Relaxed structures: HfSn3O8

A uniaxial stress strained HfSn3O8 along [001]. Positive strain is tensile. Indices refer to the conventional cell of the ordered crystal (Pm). On the tetragonal axes of the simpler crystal in which Sn and Hf aren't told apart, [001] is of the type <001>. The atoms and the rest of the lattice relaxed, so that the only stress is the imposed one.

HfSn3O8 (P-4m2), relaxed in r2SCAN (our DFT code):
{"group": "P-4m2", "cell": {"a": 3.979, "c": 10.415}, "sites": [["Hf", "1d", 0, 0, 0.5], ["O", "2e", 0, 0, 0.2949], ["O", "2f", 0.5, 0.5, 0.2004], ["O", "2g", 0, 0.5, 0.0461], ["O", "2g", 0, 0.5, 0.4475], ["Sn", "1b", 0.5, 0.5, 0], ["Sn", "2g", 0, 0.5, 0.2461]]}

HfSn3O8 (P-4m2), relaxed in PBEsol (our DFT code):
{"group": "P-4m2", "cell": {"a": 3.981, "c": 10.474}, "sites": [["Hf", "1d", 0, 0, 0.5], ["O", "2e", 0, 0, 0.2968], ["O", "2f", 0.5, 0.5, 0.1998], ["O", "2g", 0, 0.5, 0.0473], ["O", "2g", 0, 0.5, 0.4476], ["Sn", "1b", 0.5, 0.5, 0], ["Sn", "2g", 0, 0.5, 0.2466]]}

HfSn3O8 (P-4m2), relaxed in rMS-RPBEl (VASP):
{"group": "P-4m2", "cell": {"a": 4.015, "c": 10.5}, "sites": [["Hf", "1d", 0, 0, 0.5], ["O", "2e", 0, 0, 0.2975], ["O", "2f", 0.5, 0.5, 0.2007], ["O", "2g", 0, 0.5, 0.0475], ["O", "2g", 0, 0.5, 0.4493], ["Sn", "1b", 0.5, 0.5, 0], ["Sn", "2g", 0, 0.5, 0.2477]]}

HfSn3O8 (P-4m2), relaxed in optB88-vdW (CP2K):
{"group": "P-4m2", "cell": {"a": 4.008, "c": 10.651}, "sites": [["Hf", "1d", 0, 0, 0.5], ["O", "2e", 0, 0, 0.3015], ["O", "2f", 0.5, 0.5, 0.1998], ["O", "2g", 0, 0.5, 0.0501], ["O", "2g", 0, 0.5, 0.4511], ["Sn", "1b", 0.5, 0.5, 0], ["Sn", "2g", 0, 0.5, 0.2494]]}

HfSn3O8 (P-4m2), -0.5% uniaxial strain along [001], relaxed in r2SCAN (our DFT code):
{"group": "P-4m2", "cell": {"a": 3.985, "c": 10.362}, "sites": [["Hf", "1d", 0, 0, 0.5], ["O", "2e", 0, 0, 0.2942], ["O", "2f", 0.5, 0.5, 0.201], ["O", "2g", 0, 0.5, 0.0455], ["O", "2g", 0, 0.5, 0.448], ["Sn", "1b", 0.5, 0.5, 0], ["Sn", "2g", 0, 0.5, 0.2461]]}

HfSn3O8 (P-4m2), -0.5% uniaxial strain along [001], relaxed in PBEsol (our DFT code):
{"group": "P-4m2", "cell": {"a": 3.987, "c": 10.421}, "sites": [["Hf", "1d", 0, 0, 0.5], ["O", "2e", 0, 0, 0.2962], ["O", "2f", 0.5, 0.5, 0.2003], ["O", "2g", 0, 0.5, 0.0467], ["O", "2g", 0, 0.5, 0.4481], ["Sn", "1b", 0.5, 0.5, 0], ["Sn", "2g", 0, 0.5, 0.2465]]}

HfSn3O8 (P-4m2), -0.5% uniaxial strain along [001], relaxed in rMS-RPBEl (VASP):
{"group": "Pm", "cell": {"a": 4.022, "b": 4.022, "c": 10.446, "beta": 90.0}, "sites": [["Hf", "1a", 0.0001, 0, 0.625], ["O", "1a", 0.0001, 0, 0.8282], ["O", "1a", 0.4999, 0, 0.078], ["O", "1a", 0.5001, 0, 0.6751], ["O", "1a", 0.9999, 0, 0.4218], ["O", "1b", 0.0001, 0.5, 0.5749], ["O", "1b", 0.4999, 0.5, 0.3263], ["O", "1b", 0.5001, 0.5, 0.9237], ["O", "1b", 0.9999, 0.5, 0.172], ["Sn", "1a", 0.5002, 0, 0.8772], ["Sn", "1b", 0.4998, 0.5, 0.125], ["Sn", "1b", 0.9999, 0.5, 0.3728]]}

HfSn3O8 (P-4m2), -0.5% uniaxial strain along [001], relaxed in optB88-vdW (CP2K):
{"group": "Pm", "cell": {"a": 4.015, "b": 4.015, "c": 10.597, "beta": 90.01}, "sites": [["Hf", "1a", 0.9998, 0, 0.625], ["O", "1a", 0.0005, 0, 0.4257], ["O", "1a", 0.4998, 0, 0.6735], ["O", "1a", 0.5, 0, 0.0756], ["O", "1a", 0.9999, 0, 0.8243], ["O", "1b", 0.0001, 0.5, 0.1744], ["O", "1b", 0.5, 0.5, 0.9247], ["O", "1b", 0.5002, 0.5, 0.3253], ["O", "1b", 0.9995, 0.5, 0.5765], ["Sn", "1a", 0.4999, 0, 0.8757], ["Sn", "1b", 0.0002, 0.5, 0.3743], ["Sn", "1b", 0.5001, 0.5, 0.125]]}

HfSn3O8 (P-4m2), -1% uniaxial strain along [001], relaxed in r2SCAN (our DFT code):
{"group": "P-4m2", "cell": {"a": 3.991, "c": 10.31}, "sites": [["Hf", "1d", 0, 0, 0.5], ["O", "2e", 0, 0, 0.2936], ["O", "2f", 0.5, 0.5, 0.2015], ["O", "2g", 0, 0.5, 0.0449], ["O", "2g", 0, 0.5, 0.4485], ["Sn", "1b", 0.5, 0.5, 0], ["Sn", "2g", 0, 0.5, 0.2461]]}

HfSn3O8 (P-4m2), -1% uniaxial strain along [001], relaxed in PBEsol (our DFT code):
{"group": "P-4m2", "cell": {"a": 3.994, "c": 10.369}, "sites": [["Hf", "1d", 0, 0, 0.5], ["O", "2e", 0, 0, 0.2956], ["O", "2f", 0.5, 0.5, 0.2009], ["O", "2g", 0, 0.5, 0.0461], ["O", "2g", 0, 0.5, 0.4486], ["Sn", "1b", 0.5, 0.5, 0], ["Sn", "2g", 0, 0.5, 0.2465]]}

HfSn3O8 (P-4m2), -1% uniaxial strain along [001], relaxed in optB88-vdW (CP2K):
{"group": "Pm", "cell": {"a": 4.021, "b": 4.021, "c": 10.544, "beta": 90.02}, "sites": [["Hf", "1a", 0.0005, 0, 0.375], ["O", "1a", 0.0002, 0, 0.1751], ["O", "1a", 0.4999, 0, 0.9238], ["O", "1a", 0.5004, 0, 0.327], ["O", "1a", 0.9991, 0, 0.5749], ["O", "1b", 0.001, 0.5, 0.423], ["O", "1b", 0.4996, 0.5, 0.6741], ["O", "1b", 0.5, 0.5, 0.0759], ["O", "1b", 0.9997, 0.5, 0.8262], ["Sn", "1a", 0.5002, 0, 0.1243], ["Sn", "1b", 0.4998, 0.5, 0.875], ["Sn", "1b", 0.9996, 0.5, 0.6257]]}

HfSn3O8 (P-4m2), -1.5% uniaxial strain along [001], relaxed in r2SCAN (our DFT code):
{"group": "P-4m2", "cell": {"a": 3.998, "c": 10.258}, "sites": [["Hf", "1d", 0, 0, 0.5], ["O", "2e", 0, 0, 0.293], ["O", "2f", 0.5, 0.5, 0.2021], ["O", "2g", 0, 0.5, 0.0443], ["O", "2g", 0, 0.5, 0.449], ["Sn", "1b", 0.5, 0.5, 0], ["Sn", "2g", 0, 0.5, 0.246]]}

HfSn3O8 (P-4m2), -1.5% uniaxial strain along [001], relaxed in PBEsol (our DFT code):
{"group": "Pm", "cell": {"a": 4.0, "b": 4.0, "c": 10.317, "beta": 90.01}, "sites": [["Hf", "1a", 0, 0, 0.625], ["O", "1a", 0, 0, 0.4199], ["O", "1a", 0.5, 0, 0.6759], ["O", "1a", 0.5, 0, 0.0796], ["O", "1a", 0, 0, 0.8301], ["O", "1b", 0, 0.5, 0.1704], ["O", "1b", 0.5, 0.5, 0.9236], ["O", "1b", 0.5, 0.5, 0.3265], ["O", "1b", 0, 0.5, 0.5741], ["Sn", "1a", 0.5, 0, 0.8785], ["Sn", "1b", 0, 0.5, 0.3715], ["Sn", "1b", 0.5, 0.5, 0.125]]}

HfSn3O8 (P-4m2), -1.5% uniaxial strain along [001], relaxed in optB88-vdW (CP2K):
{"group": "Pm", "cell": {"a": 4.028, "b": 4.028, "c": 10.491, "beta": 90.0}, "sites": [["Hf", "1a", 0.0003, 0, 0.625], ["O", "1a", 0.0003, 0, 0.8254], ["O", "1a", 0.4994, 0, 0.0767], ["O", "1a", 0.5003, 0, 0.6725], ["O", "1a", 0.9995, 0, 0.4245], ["O", "1b", 0.0004, 0.5, 0.5775], ["O", "1b", 0.4996, 0.5, 0.3264], ["O", "1b", 0.5007, 0.5, 0.9236], ["O", "1b", 0.9996, 0.5, 0.1733], ["Sn", "1a", 0.5003, 0, 0.8758], ["Sn", "1b", 0.4996, 0.5, 0.125], ["Sn", "1b", 0.9996, 0.5, 0.3742]]}

HfSn3O8 (P-4m2), -1.5% uniaxial strain along [001], other dimensions held, relaxed in r2SCAN (our DFT code):
{"group": "P-4m2", "cell": {"a": 3.979, "c": 10.258}, "sites": [["Hf", "1d", 0, 0, 0.5], ["O", "2e", 0, 0, 0.2929], ["O", "2f", 0.5, 0.5, 0.2021], ["O", "2g", 0, 0.5, 0.0442], ["O", "2g", 0, 0.5, 0.4489], ["Sn", "1b", 0.5, 0.5, 0], ["Sn", "2g", 0, 0.5, 0.246]]}

HfSn3O8 (P-4m2), -1.5% uniaxial strain along [001], other dimensions held, relaxed in PBEsol (our DFT code):
{"group": "P-4m2", "cell": {"a": 3.981, "c": 10.317}, "sites": [["Hf", "1d", 0, 0, 0.5], ["O", "2e", 0, 0, 0.2949], ["O", "2f", 0.5, 0.5, 0.2014], ["O", "2g", 0, 0.5, 0.0454], ["O", "2g", 0, 0.5, 0.449], ["Sn", "1b", 0.5, 0.5, 0], ["Sn", "2g", 0, 0.5, 0.2464]]}

HfSn3O8 (P-4m2), -1.5% uniaxial strain along [001], other dimensions held, relaxed in rMS-RPBEl (VASP):
{"group": "P-4m2", "cell": {"a": 4.015, "c": 10.341}, "sites": [["Hf", "1d", 0, 0, 0.5], ["O", "2e", 0, 0, 0.2955], ["O", "2f", 0.5, 0.5, 0.2024], ["O", "2g", 0, 0.5, 0.0457], ["O", "2g", 0, 0.5, 0.4508], ["Sn", "1b", 0.5, 0.5, 0], ["Sn", "2g", 0, 0.5, 0.2476]]}

HfSn3O8 (P-4m2), -1.5% uniaxial strain along [001], other dimensions held, relaxed in optB88-vdW (CP2K):
{"group": "P-4m2", "cell": {"a": 4.008, "c": 10.491}, "sites": [["Hf", "1d", 0, 0, 0.5], ["O", "2e", 0, 0, 0.2995], ["O", "2f", 0.5, 0.5, 0.2013], ["O", "2g", 0, 0.5, 0.0483], ["O", "2g", 0, 0.5, 0.4523], ["Sn", "1b", 0.5, 0.5, 0], ["Sn", "2g", 0, 0.5, 0.2492]]}
